Relaxed structures: VGa3

Films of VGa3 with (100) faces were cut to different thicknesses. Each has the bulk's composition, and bare surfaces. The in-plane lattice was held at the bulk's, and all atoms relaxed.

The (100) surface of VGa3 (I4/mmm), 3.7 Å film, spin-polarized, relaxed in r2SCAN:
8
Lattice="8.4099 0 0 0 3.6986 0 0 0 14.8422" pbc="T T F"
Ga 0 1.849 6.303
Ga 2.193 0 6.428
Ga 6.217 0 6.428
V 4.205 1.849 6.523
V 0 0 8.32
Ga 2.012 1.849 8.414
Ga 6.398 1.849 8.414
Ga 4.205 0 8.539

The (100) surface of VGa3 (I4/mmm), 3.7 Å film, spin-polarized, relaxed in PBEsol:
8
Lattice="8.3829 0 0 0 3.6844 0 0 0 14.8422" pbc="T T F"
Ga 0 1.842 6.31
Ga 2.266 0 6.481
Ga 6.117 0 6.481
V 4.191 1.842 6.738
V 0 0 8.104
Ga 1.926 1.842 8.361
Ga 6.457 1.842 8.361
Ga 4.191 0 8.532

The (100) surface of VGa3 (I4/mmm), 5.5 Å film, spin-polarized, relaxed in PBEsol:
12
Lattice="8.3829 0 0 0 3.6844 0 0 0 16.6844" pbc="T T F"
Ga 2.229 0 6.389
Ga 6.154 0 6.389
Ga 0 1.842 6.502
V 4.191 1.842 6.65
V 0 0 8.342
Ga 4.191 0 8.342
Ga 2.042 1.842 8.342
Ga 6.341 1.842 8.342
V 4.191 1.842 10.034
Ga 0 1.842 10.183
Ga 2.229 0 10.295
Ga 6.154 0 10.295

The (100) surface of VGa3 (I4/mmm), 5.5 Å film, spin-polarized, relaxed in r2SCAN (second run):
12
Lattice="8.4122 0 0 0 3.6984 0 0 0 16.6844" pbc="T T F"
Ga 0 1.849 6.212
Ga 2.18 0 6.353
Ga 6.232 0 6.353
V 4.206 1.849 6.577
V 0 0 8.342
Ga 4.206 0 8.342
Ga 2.015 1.849 8.342
Ga 6.397 1.849 8.342
V 4.206 1.849 10.108
Ga 2.18 0 10.332
Ga 6.232 0 10.332
Ga 0 1.849 10.472

The (100) surface of VGa3 (I4/mmm), 7.4 Å film, relaxed in r2SCAN:
16
Lattice="8.4099 0 0 0 3.6986 0 0 0 18.5266" pbc="T T F"
Ga 2.236 0 6.404
Ga 6.174 0 6.404
Ga 0 1.849 6.356
V 4.205 1.849 6.704
V 0 0 8.3
Ga 2.053 1.849 8.274
Ga 6.357 1.849 8.274
Ga 4.205 0 8.442
Ga 0 1.849 10.085
V 4.205 1.849 10.226
Ga 2.152 0 10.252
Ga 6.258 0 10.252
V 0 0 11.823
Ga 1.969 1.849 12.122
Ga 6.441 1.849 12.122
Ga 4.205 0 12.171

The (100) surface of VGa3 (I4/mmm), 7.4 Å film, relaxed in PBEsol:
16
Lattice="8.3829 0 0 0 3.6844 0 0 0 18.5266" pbc="T T F"
Ga 2.236 0 6.403
Ga 6.147 0 6.403
Ga 0 1.842 6.364
V 4.191 1.842 6.72
V 0 0 8.31
Ga 2.047 1.842 8.281
Ga 6.336 1.842 8.281
Ga 4.191 0 8.445
Ga 0 1.842 10.082
Ga 2.145 0 10.246
Ga 6.238 0 10.246
V 4.191 1.842 10.217
V 0 0 11.806
Ga 1.955 1.842 12.124
Ga 6.428 1.842 12.124
Ga 4.191 0 12.163

The (100) surface of VGa3 (I4/mmm), 9.2 Å film, relaxed in r2SCAN:
20
Lattice="8.4099 0 0 0 3.6986 0 0 0 20.3688" pbc="T T F"
Ga 2.24 0 6.378
Ga 6.17 0 6.378
Ga 0 1.849 6.388
V 4.205 1.849 6.701
Ga 2.039 1.849 8.259
Ga 6.371 1.849 8.259
V 0 0 8.36
Ga 4.205 0 8.4
Ga 2.1 0 10.184
Ga 6.31 0 10.184
Ga 0 1.849 10.184
V 4.205 1.849 10.184
V 0 0 12.008
Ga 4.205 0 11.968
Ga 2.039 1.849 12.11
Ga 6.371 1.849 12.11
V 4.205 1.849 13.667
Ga 2.24 0 13.991
Ga 6.17 0 13.991
Ga 0 1.849 13.98

The (100) surface of VGa3 (I4/mmm), 9.2 Å film, relaxed in PBEsol:
20
Lattice="8.3829 0 0 0 3.6844 0 0 0 20.3688" pbc="T T F"
Ga 2.24 0 6.376
Ga 6.143 0 6.376
Ga 0 1.842 6.4
V 4.191 1.842 6.717
Ga 2.037 1.842 8.267
Ga 6.346 1.842 8.267
V 0 0 8.375
Ga 4.191 0 8.409
Ga 2.092 0 10.184
Ga 6.291 0 10.184
Ga 0 1.842 10.184
V 4.191 1.842 10.184
V 0 0 11.993
Ga 4.191 0 11.96
Ga 2.037 1.842 12.102
Ga 6.346 1.842 12.102
V 4.191 1.842 13.652
Ga 2.24 0 13.993
Ga 6.143 0 13.993
Ga 0 1.842 13.968
